Relaxed structures: Al2NP

In strained Al2NP, one P atom in 7 was replaced by S, Ge or Se. All runs used one cell of 28 atoms, in which the atoms and the lattice normal to the strained plane relaxed.

Al2NP (R3m), under -1.5% of biaxial strain in the (0001) plane (on the ordered crystal's own axes), relaxed in PBEsol (VASP):
{"group": "R3m", "cell": {"a": 3.394, "c": 17.587}, "sites": [["Al", "3a", 0, 0, 0.0167], ["Al", "3a", 0, 0, 0.4876], ["N", "3a", 0, 0, 0.1247], ["P", "3a", 0, 0, 0.6209]]}

S substituting for P in Al2NP (R3m), under -1.5% of biaxial strain in the (0001) plane (on the ordered crystal's own axes), 1 in 7, relaxed in PBEsol (VASP):
{"group": "R3", "cell": {"a": 8.979, "c": 17.513}, "sites": [["Al", "3a", 0, 0, 0.3424], ["Al", "3a", 0, 0, 0.8735], ["Al", "9b", 0.0463, 0.2373, 0.0114], ["Al", "9b", 0.0477, 0.2415, 0.5401], ["Al", "9b", 0.1429, 0.7148, 0.3448], ["Al", "9b", 0.1459, 0.7189, 0.8742], ["N", "3a", 0, 0, 0.9821], ["N", "9b", 0.0477, 0.2359, 0.6479], ["N", "9b", 0.1454, 0.7148, 0.9832], ["P", "9b", 0.0527, 0.2396, 0.1447], ["P", "9b", 0.1421, 0.715, 0.478], ["S", "3a", 0, 0, 0.4789]]}

Ge substituting for P in Al2NP (R3m), under -1.5% of biaxial strain in the (0001) plane (on the ordered crystal's own axes), 1 in 7, relaxed in PBEsol (VASP):
{"group": "R3", "cell": {"a": 8.979, "c": 17.832}, "sites": [["Al", "3a", 0, 0, 0.3373], ["Al", "3a", 0, 0, 0.8751], ["Al", "9b", 0.0462, 0.2367, 0.5456], ["Al", "9b", 0.0493, 0.2386, 0.012], ["Al", "9b", 0.1419, 0.7146, 0.3449], ["Al", "9b", 0.143, 0.7203, 0.8726], ["Ge", "3a", 0, 0, 0.4712], ["N", "3a", 0, 0, 0.9822], ["N", "9b", 0.0478, 0.2399, 0.6516], ["N", "9b", 0.1404, 0.7154, 0.9791], ["P", "9b", 0.054, 0.2423, 0.1448], ["P", "9b", 0.1475, 0.7216, 0.4776]]}

Se substituting for P in Al2NP (R3m), under -1.5% of biaxial strain in the (0001) plane (on the ordered crystal's own axes), 1 in 7, relaxed in PBEsol (VASP):
{"group": "R3", "cell": {"a": 8.979, "c": 17.622}, "sites": [["Al", "3a", 0, 0, 0.338], ["Al", "3a", 0, 0, 0.8742], ["Al", "9b", 0.0476, 0.2374, 0.0122], ["Al", "9b", 0.0503, 0.2502, 0.5418], ["Al", "9b", 0.1432, 0.7149, 0.3448], ["Al", "9b", 0.1436, 0.7172, 0.8738], ["N", "3a", 0, 0, 0.9824], ["N", "9b", 0.0481, 0.2377, 0.6487], ["N", "9b", 0.1438, 0.7144, 0.9822], ["P", "9b", 0.0505, 0.2379, 0.145], ["P", "9b", 0.1427, 0.7135, 0.4776], ["Se", "3a", 0, 0, 0.4774]]}
